Computed properties of TaMnIrRh (I-4m2)

The starting structure is a calculated one from the Alexandria database (agm005187145).

We optimised the atoms and lattice with plane-wave PBEsol in our DFT code, keeping the symmetry. For comparison we relaxed it with the hybrid HSE06 (our DFT code) and the machine-learned potential PET-OMat-S.

Computing times, on virtual CPUs of a shared AMD EPYC server
Method | k-points | One run
PBEsol (our DFT code) | 10×10×6 | 2.7 min on 1 CPU
r2SCAN (our DFT code) | 10×10×6 | 2.3 min on 1 CPU
TM (VASP) | 10×10×6 | not given
HSE06 (our DFT code) | 8×8×5 | 96 s on 12 CPUs
PET-OMat-S | n/a | under 1 s on 1 CPU
PBEsol+DMFT (w2dynamics) | 16×16×16 | not given
One run is the wall time to compute the 8-atom cell from scratch, at fixed geometry with those k-points, plus any analysis of its bands, orbitals and charges, which differs between methods. DMFT's k-points and times are for primitive cells, which can have fewer atoms, and one run covers its bands and all the iterations of its loop.

The formation energy's elemental references include antiferromagnetic fcc Mn. HSE06 tends to make a metal's bands too wide and its moments too large, so a GGA is often nearer to measurement. The density of states is a broadened average over interpolated bands, and can be 20% or more from the value at the Fermi level itself. Bulk TaMnIrRh was computed with one antiparallel order, which can lower its symmetry. At its relaxed geometry under PBEsol, the parallel order ends about 150 meV per magnetic atom higher, and no other order was tried.

The crystal is tetragonal (I-4m2). Its 8-atom cell in extended XYZ format, in Å:
8
Lattice="0 3.9015 0 -3.9015 0 0 0 0 7.4515" pbc="T T T"
Mn 0 0 3.726
Mn -1.951 1.951 0
Rh -1.951 0 1.863
Rh 0 1.951 5.589
Ta 0 0 0
Ta -1.951 1.951 3.726
Ir 0 1.951 1.863
Ir -1.951 0 5.589

At 0 K, PBEsol finds no imaginary vibration at the zone centre.

Formation energy (eV/atom): PBEsol gives −0.424, HSE06 gives −0.709, PET-OMat-S gives −0.461
Volume per atom (Å³): PBEsol gives 14.18, HSE06 gives 15.12, PET-OMat-S gives 15.05
Bulk modulus (GPa): PBEsol gives 242, PET-OMat-S gives 200
Density of states within 0.4 eV of E_F (states/eV per atom): PBEsol gives 0.83, HSE06 gives 0.30
Shear modulus (GPa): PBEsol gives 120, PET-OMat-S gives 79

It has no band gap in PBEsol. It has none in HSE06 either. The hybrid HISS in our DFT code has no result, as it relaxes the parent to another structure. Dynamical mean-field theory (PBEsol+DMFT in w2dynamics; U = 6 eV and J = 0.76 eV on Mn d; U = 4.5 eV and J = 0.67 eV on Rh d) describes the paramagnet at 600 K. Such results depend on U and J. The paramagnet is a bad metal, in which d electrons of Mn scatter too strongly to form quasiparticles, so it has no mass enhancement. It has unscreened d moments of up to 3.0 μB.